Crystal record: Cu4ZnAl (C2/m)

The starting structure is a calculated one from the Alexandria database (agm005737138).

Structure relaxed by PBEsol in our DFT code. Relaxed separately: the hybrid HSE06 (our DFT code) and the machine-learned potential PET-OMAD-S.

Computing times, on virtual CPUs of a shared AMD EPYC server
Method | k-points | One run
PBEsol (our DFT code) | 13×13×8 | 95 s on 1 CPU
MVS (VASP) | 13×13×8 | not given
r2SCAN (our DFT code) | 13×13×8 | 95 s on 1 CPU
HSE06 (our DFT code) | 11×11×7 | 67 s on 8 CPUs
PET-OMAD-S | n/a | under 1 s on 1 CPU
One run is the wall time to compute the 6-atom cell from scratch, at fixed geometry with those k-points, plus any analysis of its bands, orbitals and charges, which differs between methods.

HSE06 tends to make a metal's bands too wide and its moments too large, so a GGA is often nearer to measurement. The density of states is a broadened average over interpolated bands, and can be 20% or more from the value at the Fermi level itself.

Property | PBEsol | HSE06 | PET-OMAD-S
Formation energy (eV/atom) | −0.145 | −0.149 | −0.150
Volume per atom (Å³) | 12.11 | 12.69 | 12.12
Bulk modulus (GPa) | 146 | n/a | 131
Density of states at E_F (states/eV per atom) | 0.27 | 0.22 | n/a
Shear modulus (GPa) | 44 | n/a | 50
Debye temperature from elasticity (K) | 343 | n/a | 365
Highest phonon at Γ (cm⁻¹) | 317 | n/a | 312

It has no band gap in PBEsol. It has none in HSE06 either. Local-orbital vdW-DF in the program SIESTA has no result, as its relaxation didn't settle in 14 steps.

At 0 K, PBEsol finds no imaginary vibration at the zone centre.

The crystal is monoclinic (C2/m). Its primitive cell in JSON:
{"lattice_angstrom": [[4.1387, -1.739, 0.0136], [4.1387, 1.739, 0.0136], [-1.7373, 0.0, 5.0403]], "species": ["Al", "Cu", "Cu", "Cu", "Cu", "Zn"], "fractional": [[0.0, 0.0, 0.5], [0.3314, 0.3314, 0.6664], [0.6686, 0.6686, 0.3336], [0.3338, 0.3338, 0.1663], [0.6662, 0.6662, 0.8337], [0.0, 0.0, 0.0]]}